Relaxed structures: Na2Re2AsP

One point defect at a time was put into strained Na2Re2AsP: Re-on-Na antisite (next to 4 As, 4 Na, 1 P and 4 Re); P vacancy; Re vacancy. The perfect cell has 24 atoms. Its lattice was held, and the atoms relaxed.

Na2Re2AsP (P4mm), under +3% of biaxial strain in the (001) plane, relaxed in PBE (VASP):
{"group": "P4mm", "cell": {"a": 4.085, "c": 7.03}, "sites": [["As", "1b", 0.5, 0.5, 0.7893], ["Na", "1a", 0, 0, 0.6419], ["Na", "1b", 0.5, 0.5, 0.3551], ["P", "1a", 0, 0, 0.1981], ["Re", "2c", 0, 0.5, 0.0078]]}

A neutral Re-on-Na antisite (next to 4 As, 4 Na, 1 P and 4 Re) in Na2Re2AsP (P4mm), under +3% of biaxial strain in the (001) plane, 24-atom cell, relaxed in PBE (VASP):
{"group": "I4mm", "cell": {"a": 8.171, "c": 14.06}, "sites": [["As", "8c", 0.2457, 0.2457, 0.1115], ["Na", "2a", 0, 0, 0.6797], ["Na", "4b", 0, 0.5, 0.1839], ["Na", "8c", 0.2273, 0.2273, 0.3228], ["P", "2a", 0, 0, 0.4364], ["P", "2a", 0, 0, 0.8951], ["P", "4b", 0, 0.5, 0.3926], ["Re", "2a", 0, 0, 0.1065], ["Re", "8d", 0, 0.2538, 0.9975], ["Re", "8d", 0, 0.2747, 0.5005]]}

A neutral P vacancy in Na2Re2AsP (P4mm), under +3% of biaxial strain in the (001) plane, 24-atom cell, relaxed in PBE (VASP):
23
Lattice="0 -8.1708 0 8.1708 0 0 -4.0854 -4.0854 7.0301" pbc="T T T"
As 1.988 -6.153 1.516
As 6.153 -6.153 1.516
As 1.988 -2.013 1.516
As 6.153 -2.013 1.516
Na -0.015 -4.083 2.407
Na -0.015 -8.168 2.638
Na 4.07 -8.168 2.579
Na 4.07 -4.083 2.556
Na -2.021 -10.181 4.556
Na 1.991 -10.181 4.556
Na -2.021 -6.155 4.556
Na 1.991 -6.155 4.556
P -0.015 -4.083 5.638
P 4.07 -4.083 5.576
P 4.07 -8.168 5.846
Re -1.56 -8.168 6.862
Re 1.53 -8.168 6.862
Re 4.07 -10.304 6.977
Re -0.015 -10.146 7.01
Re -0.015 -6.19 7.01
Re 4.07 -6.033 6.977
Re -2.118 -4.083 6.986
Re 2.088 -4.083 6.986

A neutral Re vacancy in Na2Re2AsP (P4mm), under +3% of biaxial strain in the (001) plane, 24-atom cell, relaxed in PBE (VASP):
{"group": "Imm2", "cell": {"a": 8.171, "b": 8.171, "c": 14.06}, "sites": [["As", "4c", 0.2458, 0, 0.5971], ["As", "4c", 0.249, 0.5, 0.6104], ["Na", "4c", 0.2302, 0.5, 0.8297], ["Na", "4c", 0.2455, 0, 0.8204], ["Na", "4d", 0, 0.2405, 0.6797], ["Na", "4d", 0, 0.2605, 0.1747], ["P", "4d", 0, 0.2385, 0.9073], ["P", "4d", 0, 0.25, 0.3963], ["Re", "2a", 0, 0, 0.0033], ["Re", "2a", 0, 0, 0.4897], ["Re", "2b", 0, 0.5, 0.4969], ["Re", "8e", 0.243, 0.2575, 0.4957]]}
